Relaxed structures: Ba4BiO6

In Ba4BiO6, every Bi atom was replaced by As or Sb. Each began in the structure of Ba4BiO6, and the atoms and the lattice relaxed within its symmetry.

Ba4BiO6 (R-3c), unstable to distortion according to a learned potential, relaxed in HSE12s+SOC:
{"group": "R-3c", "cell": {"a": 10.542, "c": 12.88}, "sites": [["Ba", "6a", 0, 0, 0.25], ["Ba", "18e", 0, 0.3602, 0.25], ["Bi", "6b", 0, 0, 0], ["O", "36f", 0.0284, 0.1863, 0.3984]]}

Ba4AsO6 (R-3c), unstable to distortion according to a learned potential, relaxed in PBEsol:
{"group": "R-3c", "cell": {"a": 10.175, "c": 12.703}, "sites": [["As", "6b", 0, 0, 0], ["Ba", "6a", 0, 0, 0.25], ["Ba", "18e", 0, 0.3695, 0.75], ["O", "36f", 0.0214, 0.1747, 0.9068]]}

Ba4AsO6 (R-3c), unstable to distortion according to a learned potential, relaxed in HSE06:
{"group": "R-3c", "cell": {"a": 10.266, "c": 12.849}, "sites": [["As", "6b", 0, 0, 0], ["Ba", "6a", 0, 0, 0.25], ["Ba", "18e", 0, 0.3754, 0.75], ["O", "36f", 0.0223, 0.17, 0.9095]]}

Ba4AsO6 (R-3c), unstable to distortion according to a learned potential, relaxed in HSE12s+SOC:
{"group": "R-3c", "cell": {"a": 10.238, "c": 12.918}, "sites": [["As", "6b", 0, 0, 0], ["Ba", "6a", 0, 0, 0.25], ["Ba", "18e", 0, 0.3767, 0.75], ["O", "36f", 0.0174, 0.1585, 0.9165]]}

Ba4SbO6 (R-3c), unstable to distortion according to a learned potential, relaxed in PBEsol:
{"group": "R-3c", "cell": {"a": 10.377, "c": 12.822}, "sites": [["Ba", "6a", 0, 0, 0.25], ["Ba", "18e", 0, 0.3633, 0.75], ["O", "36f", 0.025, 0.1824, 0.9015], ["Sb", "6b", 0, 0, 0]]}

Ba4SbO6 (R-3c), unstable to distortion according to a learned potential, relaxed in HSE06:
{"group": "R-3c", "cell": {"a": 10.463, "c": 12.957}, "sites": [["Ba", "6a", 0, 0, 0.25], ["Ba", "18e", 0, 0.3669, 0.75], ["O", "36f", 0.0247, 0.178, 0.9039], ["Sb", "6b", 0, 0, 0]]}

Ba4SbO6 (R-3c), unstable to distortion according to a learned potential, relaxed in HSE12s+SOC:
{"group": "R-3c", "cell": {"a": 10.413, "c": 13.008}, "sites": [["Ba", "6a", 0, 0, 0.25], ["Ba", "18e", 0, 0.3684, 0.75], ["O", "36f", 0.0163, 0.1659, 0.9112], ["Sb", "6b", 0, 0, 0]]}
